K6ZnCdH10 (I-42m)

K6ZnCdH10 was modelled from K3ZnH5 (I4/mcm) by replacing 50% of the Zn by Cd in an ordered pattern.

Method
We optimised the atoms and lattice with plane-wave PBEsol in VASP, keeping the symmetry. We then ran the hybrid HSE06@PBE (GPAW) on the result. For comparison we relaxed it with the machine-learned potential PET-OMAD-S and r2SCAN+D3(BJ) (VASP).

Computing times, on virtual CPUs of a shared Intel Xeon server
Method | k-points | One run
PBEsol (VASP) | 4×4×4 | not given
r2SCAN+D3(BJ) (VASP) | 4×4×4 | not given
HSE06@PBE (GPAW) | 2×2×2 | 1.7 min on 2 CPUs
PET-OMAD-S | n/a | under 1 s on 1 CPU
One run is the wall time to compute the 18-atom cell from scratch, at fixed geometry with those k-points, plus any analysis of its bands, orbitals and charges, which differs between methods.

Structure
data_K6ZnCdH10
_symmetry_space_group_name_H-M 'I-42m'
_symmetry_Int_Tables_number 121
_cell_length_a 7.466
_cell_length_b 7.466
_cell_length_c 11.311
_cell_angle_alpha 90
_cell_angle_beta 90
_cell_angle_gamma 90
loop_
_atom_site_label
_atom_site_fract_x
_atom_site_fract_y
_atom_site_fract_z
H1 0.1358 0.1358 0.0969
H2 0.1255 0.1255 0.4127
H3 0 0.5 0.25
K1 0.3218 0.3218 0.2463
K2 0 0.5 0
Cd1 0 0 0
Zn1 0 0 0.5

Zn has 4 H at 1.65 Å; Cd has 4 H at 1.81 Å.

Stability
At 0 K, PBEsol finds no imaginary vibration at the zone centre.

Properties
Property | PBEsol | HSE06@PBE | PET-OMAD-S | r2SCAN+D3(BJ)
Band gap (eV) | 3.43 | 4.68 | n/a | 4.06
Formation energy (eV/atom) | −0.222 | n/a | −0.224 | −0.304
Volume per atom (Å³) | 17.51 | n/a | 17.54 | 17.39
Mean static permittivity | 8.8 | n/a | n/a | n/a
Bulk modulus (GPa) | 18 | n/a | 16 | n/a
Harmonic-mean electron mass (m_e) | 0.590 | n/a | n/a | 0.600

In PBEsol the gap is indirect.